Trigonal CrMo3Ru2 from first principles

This crystal was modelled from Cr2Ru (Fd-3m) by replacing 75% of the Cr by Mo in an ordered pattern.

r2SCAN: meta-GGA DFT (our DFT code), gave the structure
HSE06: hybrid DFT (our DFT code), relaxed for itself
PBEsol: plane-wave DFT (our DFT code), relaxed for itself
RPA@r2SCAN: random-phase approximation (VASP), at the r2SCAN geometry

Computing times, on virtual CPUs of a shared AMD EPYC server
Method | k-points | One run
r2SCAN (our DFT code) | 9×9×9 | 49 s on 1 CPU
PBEsol (our DFT code) | 9×9×9 | 32 s on 1 CPU
revTPSS (VASP) | 9×9×9 | not given
HSE06 (our DFT code) | 7×7×7 | 77 s on 4 CPUs
HSE12s (our DFT code) | 7×7×7 | 59 s on 4 CPUs
RPA@r2SCAN (VASP) | n/a | not given
One run is the wall time to compute the 6-atom cell from scratch, at fixed geometry with those k-points, plus any analysis of its bands, orbitals and charges, which differs between methods. The RPA's time for a cell covers about twenty starts of its program, on the primitive cell and several k-meshes, which count as one run.

The properties listed below are for a state with no moment on Cr. The RPA's numerical error is about 5 meV per atom in a crystal with a clear gap and 15 in one without, or at times three times that, so it doesn't resolve smaller differences. Its formation energies count from magnetic elements whose own energies can be 0.1 to 0.2 eV per atom off. HSE06 tends to make a metal's bands too wide and its moments too large, so a GGA is often nearer to measurement. The density of states is a broadened average over interpolated bands, and can be 20% or more from the value at the Fermi level itself.

Property | r2SCAN | HSE06 | PBEsol | RPA@r2SCAN
Formation energy (eV/atom) | 0.337 | 0.472 | 0.294 | 0.307
Volume per atom (Å³) | 14.61 | 14.36 | 14.38 | n/a
Bulk modulus (GPa) | n/a | 279 | 267 | n/a
Density of states within 0.4 eV of E_F (states/eV per atom) | 0.72 | 0.54 | 0.77 | n/a
Shear modulus (GPa) | n/a | 121 | 113 | n/a
Debye temperature from elasticity (K) | n/a | 467 | 451 | n/a

It has no band gap in r2SCAN, and the states at the Fermi level are mainly Mo d, Ru d and Cr d. It has none in HSE06 or HSE12s either.

At 0 K, r2SCAN finds no imaginary vibration at the zone centre. In r2SCAN it is unstable against its elements. In RPA@r2SCAN (VASP), at the r2SCAN geometry, this crystal's energy of mixing from Cr2Ru and Mo2Ru in the Fd-3m structure is 25.6 meV/atom.

Trigonal, R-3m (No. 166, hexagonal axes), with a = 5.044 Å, c = 11.935 Å
Mo 9e (0, 1/2, 0)
Cr 3b (0, 0, 1/2)
Ru 6c (0, 0, 0.1263)